Computed properties of YSc2Rh3 (P4/mmm)

This crystal was modelled from YHf2Rh3 (P4/mmm) by replacing Hf by Sc.

Structure relaxed by r2SCAN in our DFT code. Relaxed separately: PBEsol (our DFT code).

Computing times, on virtual CPUs of a shared AMD EPYC server
Method | k-points | One run
r2SCAN (our DFT code) | 11×11×4 | 28 s on 1 CPU
PBEsol (our DFT code) | 11×11×4 | 25 s on 1 CPU
SCAN (VASP) | 11×11×4 | not given
MS-B86bl (VASP) | 11×11×4 | not given
HSE06 (our DFT code) | 9×9×3 | 33 s on 4 CPUs
HISS+SOC (our DFT code) | 9×9×3 | 78 s on 12 CPUs
One run is the wall time to compute the 6-atom cell from scratch, at fixed geometry with those k-points, plus any analysis of its bands, orbitals and charges, which differs between methods.

The plasma energy is the unscreened one, from the bands' slopes on the Fermi surface, which was sampled on a fine grid of its own, and not on the k-mesh. It is not the plasmon's energy, which is shifted by transitions between bands. Among metals that have been measured, Drude fits to optical data mostly come within 10% of such values for simple and noble metals. They are up to about 40% lower for transition metals and their compounds, and lower still for strongly correlated ones. The mean over directions is a root mean square. The resistivity is only the part that phonons cause in a perfect, ordered crystal, by the Boltzmann equation with harmonic phonons and no thermal expansion. In tests, half of 74 compounds measured 1.1 to 2 times r2SCAN's value, or 1.2 to 2.1 times PBEsol's, in part from their defects. A quarter measured more, carbides often several times as much, and a few about a third less than was computed. The mean over directions is the inverse of the mean conductivity, and is near a polycrystal's value.

data_YSc2Rh3
_symmetry_space_group_name_H-M 'P4/mmm'
_symmetry_Int_Tables_number 123
_cell_length_a 3.27
_cell_length_b 3.27
_cell_length_c 9.903
_cell_angle_alpha 90
_cell_angle_beta 90
_cell_angle_gamma 90
loop_
_atom_site_label
_atom_site_fract_x
_atom_site_fract_y
_atom_site_fract_z
Y1 0 0 0
Rh1 0.5 0.5 0.5
Rh2 0.5 0.5 0.1836
Sc1 0 0 0.3391

Property | Method and value
Formation energy (eV/atom) | r2SCAN gives −1.004, PBEsol gives −0.915
Volume per atom (Å³) | r2SCAN gives 17.65, PBEsol gives 17.21
Resistivity from phonons at 300 K (mean over directions), in μΩ cm | r2SCAN gives 5.1, PBEsol gives 5.5
Drude plasma energy (mean over directions), in eV | r2SCAN gives 4.44, PBEsol gives 4.41

It has no band gap in r2SCAN. It has none in HSE06 or HISS+SOC either.

At 0 K, r2SCAN finds no imaginary vibration in a supercell of 192 atoms.